Relaxed structures: InCrO2

Biaxial strain was applied to InCrO2 in the (11-20) plane. Positive strain is tensile. Indices refer to the conventional cell of the ordered crystal (R-3m). The atoms and the rest of the lattice relaxed, so that the only stress is the imposed one.

InCrO2 (R-3m), +0.5% biaxial strain in the (11-20) plane, spin-polarized, relaxed in r2SCAN:
{"group": "C2/m", "cell": {"a": 5.221, "b": 2.991, "c": 6.76, "beta": 104.92}, "sites": [["Cr", "2d", 0, 0.5, 0.5], ["In", "2a", 0, 0, 0], ["O", "4i", 0.116, 0, 0.3465]]}

InCrO2 (R-3m), +0.5% biaxial strain in the (11-20) plane, spin-polarized, relaxed in PBEsol:
{"group": "C2/m", "cell": {"a": 5.193, "b": 2.974, "c": 6.799, "beta": 104.75}, "sites": [["Cr", "2d", 0, 0.5, 0.5], ["In", "2a", 0, 0, 0], ["O", "4i", 0.1176, 0, 0.3512]]}

InCrO2 (R-3m), +0.5% biaxial strain in the (11-20) plane, spin-polarized, relaxed in HSE06:
{"group": "C2/m", "cell": {"a": 5.216, "b": 2.988, "c": 6.737, "beta": 104.96}, "sites": [["Cr", "2d", 0, 0.5, 0.5], ["In", "2a", 0, 0, 0], ["O", "4i", 0.116, 0, 0.3467]]}

InCrO2 (R-3m), +1% biaxial strain in the (11-20) plane, spin-polarized, relaxed in r2SCAN:
{"group": "C2/m", "cell": {"a": 5.247, "b": 2.984, "c": 6.793, "beta": 104.92}, "sites": [["Cr", "2d", 0, 0.5, 0.5], ["In", "2a", 0, 0, 0], ["O", "4i", 0.1165, 0, 0.3468]]}

InCrO2 (R-3m), +1% biaxial strain in the (11-20) plane, spin-polarized, relaxed in PBEsol:
{"group": "C2/m", "cell": {"a": 5.218, "b": 2.965, "c": 6.833, "beta": 104.75}, "sites": [["Cr", "2d", 0, 0.5, 0.5], ["In", "2a", 0, 0, 0], ["O", "4i", 0.1183, 0, 0.3518]]}

InCrO2 (R-3m), +1% biaxial strain in the (11-20) plane, spin-polarized, relaxed in HSE06:
{"group": "C2/m", "cell": {"a": 5.242, "b": 2.981, "c": 6.77, "beta": 104.96}, "sites": [["Cr", "2d", 0, 0.5, 0.5], ["In", "2a", 0, 0, 0], ["O", "4i", 0.1165, 0, 0.3468]]}

InCrO2 (R-3m), +1.5% biaxial strain in the (11-20) plane, spin-polarized, relaxed in r2SCAN:
{"group": "C2/m", "cell": {"a": 5.273, "b": 2.976, "c": 6.827, "beta": 104.92}, "sites": [["Cr", "2d", 0, 0.5, 0.5], ["In", "2a", 0, 0, 0], ["O", "4i", 0.117, 0, 0.347]]}

InCrO2 (R-3m), +1.5% biaxial strain in the (11-20) plane, spin-polarized, relaxed in PBEsol:
{"group": "C2/m", "cell": {"a": 5.244, "b": 2.955, "c": 6.867, "beta": 104.75}, "sites": [["Cr", "2d", 0, 0.5, 0.5], ["In", "2a", 0, 0, 0], ["O", "4i", 0.119, 0, 0.3524]]}

InCrO2 (R-3m), +1.5% biaxial strain in the (11-20) plane, spin-polarized, relaxed in HSE06:
{"group": "C2/m", "cell": {"a": 5.268, "b": 2.974, "c": 6.804, "beta": 104.96}, "sites": [["Cr", "2d", 0, 0.5, 0.5], ["In", "2a", 0, 0, 0], ["O", "4i", 0.117, 0, 0.347]]}

InCrO2 (R-3m), +1.5% biaxial strain in the (11-20) plane, other dimensions held, spin-polarized, relaxed in r2SCAN:
{"group": "C2/m", "cell": {"a": 5.273, "b": 3.0, "c": 6.827, "beta": 104.92}, "sites": [["Cr", "2d", 0, 0.5, 0.5], ["In", "2a", 0, 0, 0], ["O", "4i", 0.1167, 0, 0.3475]]}

InCrO2 (R-3m), +1.5% biaxial strain in the (11-20) plane, other dimensions held, spin-polarized, relaxed in PBEsol:
{"group": "C2/m", "cell": {"a": 5.244, "b": 2.983, "c": 6.867, "beta": 104.75}, "sites": [["Cr", "2d", 0, 0.5, 0.5], ["In", "2a", 0, 0, 0], ["O", "4i", 0.1186, 0, 0.3532]]}

InCrO2 (R-3m), +1.5% biaxial strain in the (11-20) plane, other dimensions held, spin-polarized, relaxed in HSE06:
{"group": "C2/m", "cell": {"a": 5.268, "b": 2.996, "c": 6.804, "beta": 104.96}, "sites": [["Cr", "2d", 0, 0.5, 0.5], ["In", "2a", 0, 0, 0], ["O", "4i", 0.1167, 0, 0.3475]]}
